Crystal record: MoAsI (Pnma)

The starting structure is that of WTe2 (Pmn2_1), with W replaced by Mo and Te replaced by equal parts of As and I in one ordered arrangement.

Structure relaxed by PBE+D3(BJ) in the program VASP.

Computing times, on virtual CPUs of a shared server
Method | k-points | One run
PBE+D3(BJ) (VASP) | 9×5×3 | 3.7 min on 2 CPUs
One run is the wall time to compute the 12-atom cell from scratch, at fixed geometry with those k-points, plus any analysis of its bands, orbitals and charges, which differs between methods.

A machine-learned potential finds that this structure, once disturbed, distorts and gains at least 9 meV per atom. The density of states is a broadened average over interpolated bands, and can be 20% or more from the value at the Fermi level itself. The formation energy's elemental references include the I2 molecule. The k-mesh alone can make changes of about 3% in the density of states, so its trend here is hardly resolved.

The crystal is orthorhombic (Pnma). Its primitive cell in POSCAR format:
MoAsI
1.0
-3.414 0 0
0 -6.3209 0
0 0 12.3243
As Mo I
4 4 4
Direct
0.5 0.8169 0.9184
0 0.1831 0.4184
0 0.6831 0.0967
0.5 0.3169 0.5967
0.5 0.94 0.5136
0 0.06 0.0136
0.5 0.44 0.0015
0 0.56 0.5015
0.5 0.6822 0.3387
0 0.3178 0.8387
0 0.8178 0.6764
0.5 0.1822 0.1764

Property | PBE+D3(BJ)
Formation energy (eV/atom) | −0.085
Volume per atom (Å³) | 22.16
Density of states within 0.4 eV of E_F (states/eV per atom) | 0.59

It has no band gap in PBE+D3(BJ), and the states at the Fermi level are mainly Mo d.